Crystal record: Nb2ZrSeTe5 (P3m1)

This crystal was built from Hf2ZrSeTe5 (P3m1; itself made from HfTe2 by substitution) by replacing Hf by Nb.

VASP relaxed the cell in r2SCAN+D3(BJ), with PBE PAW potentials (Se, Zr_sv, Nb_sv, Te), a 450 eV cutoff, Gaussian smearing of 0.1 eV. That geometry also served for the hybrid HSE06+D3(BJ) (VASP) and vdW-DF3-opt2 (Quantum ESPRESSO). A copy was also relaxed with rev-vdW-DF2 (VASP).

Computing times, on virtual CPUs of a shared AMD EPYC server
Method | k-points | One run
r2SCAN+D3(BJ) (VASP) | 9×9×2 | not given
r2SCAN+D3(BJ) (GPAW) | 9×9×2 | 3.7 min on 8 CPUs
rev-vdW-DF2 (VASP) | 9×9×2 | not given
vdW-DF3-opt2 (Quantum ESPRESSO) | 9×9×2 | not given
HSE06+D3(BJ) (VASP) | 8×8×2 | not given
One run is the wall time to compute the 9-atom cell from scratch, at fixed geometry with those k-points, plus any analysis of its bands, orbitals and charges, which differs between methods. HSE06+D3(BJ) (VASP) takes its exact exchange from every second k-point along each axis.

HSE06+D3(BJ) tends to make a metal's bands too wide and its moments too large, so a GGA is often nearer to measurement. vdW-DF3-opt2 is a nonlocal van der Waals functional of the third generation, whose exchange and kernel were fitted together to molecular dimers. The density of states is a broadened average over interpolated bands, and can be 20% or more from the value at the Fermi level itself.

Trigonal, P3m1 (No. 156), with a = 3.728 Å, c = 20.149 Å
Se 1b (1/3, 2/3, 0.4208)
Zr 1a (0, 0, 0.0005)
Te 1b (1/3, 2/3, 0.0945), 1c (2/3, 1/3, 0.2553), 1c (2/3, 1/3, 0.5696), 1b (1/3, 2/3, 0.7480), 1c (2/3, 1/3, 0.9065)
Nb 1a (0, 0, 0.3460), 1a (0, 0, 0.6588)

Property | Method and value
Formation energy (eV/atom) | r2SCAN+D3(BJ) gives −0.724, rev-vdW-DF2 gives −0.622
Volume per atom (Å³) | r2SCAN+D3(BJ) gives 26.94, rev-vdW-DF2 gives 26.43
Density of states at E_F (states/eV per atom) | r2SCAN+D3(BJ) gives 0.60, HSE06+D3(BJ) gives 0.40, rev-vdW-DF2 gives 0.68, vdW-DF3-opt2 gives 0.66

It has no band gap in r2SCAN+D3(BJ), and the states at the Fermi level are mainly Nb d. It has none in HSE06+D3(BJ) either.